Relaxed structures: HfTi2Mo2N5

In HfTi2Mo2N5, every Mo atom was replaced by V, Cr or W. Each began in the structure of HfTi2Mo2N5, and the atoms and the lattice relaxed within its symmetry.

HfTi2Mo2N5 (R3m), unstable to distortion according to a learned potential, relaxed in PBEsol:
{"group": "R3m", "cell": {"a": 3.027, "c": 37.522}, "sites": [["Hf", "3a", 0, 0, 0.001], ["Mo", "3a", 0, 0, 0.5972], ["Mo", "3a", 0, 0, 0.8011], ["N", "3a", 0, 0, 0.1001], ["N", "3a", 0, 0, 0.2987], ["N", "3a", 0, 0, 0.5018], ["N", "3a", 0, 0, 0.7032], ["N", "3a", 0, 0, 0.8963], ["Ti", "3a", 0, 0, 0.199], ["Ti", "3a", 0, 0, 0.4015]]}

HfTi2V2N5 (R3m), relaxed in r2SCAN:
{"group": "R3m", "cell": {"a": 3.017, "c": 36.44}, "sites": [["Hf", "3a", 0, 0, 0.0011], ["N", "3a", 0, 0, 0.1016], ["N", "3a", 0, 0, 0.2973], ["N", "3a", 0, 0, 0.5001], ["N", "3a", 0, 0, 0.7039], ["N", "3a", 0, 0, 0.8974], ["Ti", "3a", 0, 0, 0.5958], ["Ti", "3a", 0, 0, 0.8004], ["V", "3a", 0, 0, 0.1995], ["V", "3a", 0, 0, 0.4029]]}

HfTi2V2N5 (R3m), relaxed in PBEsol:
{"group": "R3m", "cell": {"a": 2.993, "c": 36.272}, "sites": [["Hf", "3a", 0, 0, 0.999], ["N", "3a", 0, 0, 0.103], ["N", "3a", 0, 0, 0.2954], ["N", "3a", 0, 0, 0.4998], ["N", "3a", 0, 0, 0.7033], ["N", "3a", 0, 0, 0.8984], ["Ti", "3a", 0, 0, 0.1995], ["Ti", "3a", 0, 0, 0.4039], ["V", "3a", 0, 0, 0.597], ["V", "3a", 0, 0, 0.8008]]}

HfTi2Cr2N5 (R3m), spin-polarized, relaxed in r2SCAN:
{"group": "R3m", "cell": {"a": 3.042, "c": 36.282}, "sites": [["Cr", "3a", 0, 0, 0.1982], ["Cr", "3a", 0, 0, 0.404], ["Hf", "3a", 0, 0, 0.0003], ["N", "3a", 0, 0, 0.1007], ["N", "3a", 0, 0, 0.2972], ["N", "3a", 0, 0, 0.5005], ["N", "3a", 0, 0, 0.7041], ["N", "3a", 0, 0, 0.8969], ["Ti", "3a", 0, 0, 0.5976], ["Ti", "3a", 0, 0, 0.8007]]}

HfTi2Cr2N5 (R3m), spin-polarized, relaxed in PBEsol:
{"group": "R3m", "cell": {"a": 3.028, "c": 35.402}, "sites": [["Cr", "3a", 0, 0, 0.5957], ["Cr", "3a", 0, 0, 0.8013], ["Hf", "3a", 0, 0, 0.9986], ["N", "3a", 0, 0, 0.1041], ["N", "3a", 0, 0, 0.2949], ["N", "3a", 0, 0, 0.4994], ["N", "3a", 0, 0, 0.703], ["N", "3a", 0, 0, 0.8993], ["Ti", "3a", 0, 0, 0.1995], ["Ti", "3a", 0, 0, 0.4042]]}

HfTi2W2N5 (R3m), unstable to distortion according to a learned potential, relaxed in PBEsol:
{"group": "R3m", "cell": {"a": 3.025, "c": 37.669}, "sites": [["Hf", "3a", 0, 0, 0.0014], ["N", "3a", 0, 0, 0.1008], ["N", "3a", 0, 0, 0.2981], ["N", "3a", 0, 0, 0.5014], ["N", "3a", 0, 0, 0.7033], ["N", "3a", 0, 0, 0.8967], ["Ti", "3a", 0, 0, 0.199], ["Ti", "3a", 0, 0, 0.401], ["W", "3a", 0, 0, 0.5973], ["W", "3a", 0, 0, 0.801]]}

HfTi2Cr2N5 (R3m), held on the lattice of HfTi2Mo2N5, spin-polarized, relaxed in r2SCAN (doubtful):
{"group": "R3m", "cell": {"a": 3.047, "c": 37.804}, "sites": [["Cr", "3a", 0, 0, 0.1984], ["Cr", "3a", 0, 0, 0.4037], ["Hf", "3a", 0, 0, 0.0001], ["N", "3a", 0, 0, 0.1004], ["N", "3a", 0, 0, 0.2974], ["N", "3a", 0, 0, 0.5004], ["N", "3a", 0, 0, 0.7035], ["N", "3a", 0, 0, 0.8973], ["Ti", "3a", 0, 0, 0.598], ["Ti", "3a", 0, 0, 0.8008]]}

HfTi2Cr2N5 (R3m), held on the lattice of HfTi2Mo2N5, spin-polarized, relaxed in PBEsol:
{"group": "R3m", "cell": {"a": 3.027, "c": 37.522}, "sites": [["Cr", "3a", 0, 0, 0.198], ["Cr", "3a", 0, 0, 0.4046], ["Hf", "3a", 0, 0, 0.0008], ["N", "3a", 0, 0, 0.1005], ["N", "3a", 0, 0, 0.297], ["N", "3a", 0, 0, 0.5005], ["N", "3a", 0, 0, 0.7043], ["N", "3a", 0, 0, 0.8965], ["Ti", "3a", 0, 0, 0.597], ["Ti", "3a", 0, 0, 0.8007]]}
